Relaxed structures: HfZrTi2O8

One point defect at a time was put into HfZrTi2O8: O vacancy (next to 2 Ti and 1 Zr); Ti vacancy; Hf-on-Ti antisite. The perfect cell has 36 atoms. Its lattice was held, and the atoms relaxed.

A neutral O vacancy (next to 2 Ti and 1 Zr) in HfZrTi2O8 (C222), 36-atom cell, spin-polarized, relaxed in PBEsol:
35
Lattice="-5.4901 0 5.4903 2.745 -5.0484 5.4903 2.745 5.0484 5.4903" pbc="T T T"
Hf 0.012 -0.004 0.028
O -1.378 -0.548 4.135
O 1.343 0.573 4.109
Ti 1.291 2.545 4.081
O 0 -2.146 5.49
Hf 0 0.01 5.49
O 0 2.167 5.49
O 2.707 2.906 5.466
Ti 1.352 -2.509 6.842
O 1.378 -0.548 6.845
O 1.43 -4.481 6.909
O -4.064 -0.636 6.899
O -1.343 0.573 6.872
Ti -1.291 2.545 6.899
Zr 0.006 -5.037 8.228
O -0.059 -2.89 8.221
O 2.725 -2.147 8.233
Zr 2.739 0.011 8.243
Zr -2.745 0.111 8.235
O -2.745 2.165 8.235
O 2.804 2.158 8.25
O 0.02 2.902 8.238
O -1.426 -0.636 9.572
O 4.112 -0.522 9.634
O 1.315 0.567 9.562
Ti 1.393 2.54 9.629
O -1.337 -4.539 9.659
Ti -1.229 -2.587 9.756
O -2.749 -2.913 10.939
O 0.038 -2.143 11.005
Hf -0.012 -0.004 10.953
O 0.004 2.135 11.022
Ti -1.516 2.461 12.205
O 1.378 -0.522 12.327
O -1.408 0.509 12.302

A neutral Ti vacancy in HfZrTi2O8 (C222), 36-atom cell, spin-polarized, relaxed in PBEsol:
35
Lattice="-5.4901 0 5.4903 2.745 -5.0484 5.4903 2.745 5.0484 5.4903" pbc="T T T"
O 1.29 0.247 3.928
O -1.491 -0.547 4.215
O -0.055 -2.14 5.439
Hf 0.018 0.069 5.408
Hf 2.687 -4.811 5.498
O 2.742 -2.799 5.482
O 0.143 2.129 5.551
O -4.243 -0.841 6.694
Ti -1.056 2.572 6.701
O 1.223 -0.481 6.905
O -1.575 0.755 6.883
O 1.431 -4.423 6.994
Ti 1.378 -2.419 6.962
O 2.668 -2.112 8.129
Zr -0.012 -5.011 8.249
O -2.734 -2.277 8.245
Zr -2.83 -0.214 8.177
O 2.717 2.159 8.184
O -0.021 2.925 8.235
O -0.045 -2.83 8.251
Zr 2.765 -0.103 8.318
O -2.647 2.28 8.969
O -1.367 -0.571 9.548
O 1.354 0.572 9.605
O -1.298 -4.44 9.698
Ti -1.218 -2.511 9.719
O 4.155 -0.32 9.698
Ti 1.409 2.533 9.672
O -2.687 2.634 10.129
O 0.038 -2.14 11.008
Hf -0.007 0.013 10.957
O -0.058 2.108 10.981
O 1.397 -0.504 12.312
O -1.433 0.462 12.32
Ti -1.267 2.368 12.551

A neutral Hf-on-Ti antisite in HfZrTi2O8 (C222), 36-atom cell, relaxed in PBEsol:
36
Lattice="-5.4901 0 5.4903 2.745 -5.0484 5.4903 2.745 5.0484 5.4903" pbc="T T T"
O -1.415 -0.576 4.123
O 1.339 0.457 4.118
Hf 1.359 2.53 4.132
Hf 2.757 -5.01 5.519
O 2.732 -2.872 5.506
O -0.021 -2.176 5.492
Hf -0.046 -0.053 5.498
O -0.065 2.088 5.532
Ti 1.42 -2.504 6.779
O -4.073 -0.539 6.843
O 1.366 -0.539 6.829
O 1.394 -4.471 6.901
O -1.365 0.509 6.893
Ti -1.376 2.489 6.882
O -0.017 -2.876 8.246
O -2.737 -2.184 8.239
O 2.692 -2.097 8.197
Zr 2.716 0.044 8.217
O -2.71 2.104 8.211
O 2.722 2.191 8.249
O -0.012 2.881 8.228
Zr -2.735 -0.055 8.258
Ti 1.408 2.522 9.535
O -1.365 -4.479 9.628
Ti -1.273 -2.528 9.569
O -1.354 -0.576 9.634
O 4.105 -0.439 9.625
O 1.329 0.566 9.596
O 0.001 -2.161 10.993
Hf -0.002 -0.003 10.997
O -0.006 2.154 10.997
O -2.712 2.957 11.036
O -1.384 0.578 12.341
Ti -1.278 2.542 12.308
O 1.366 -0.573 12.352
Zr 2.73 0.001 13.72
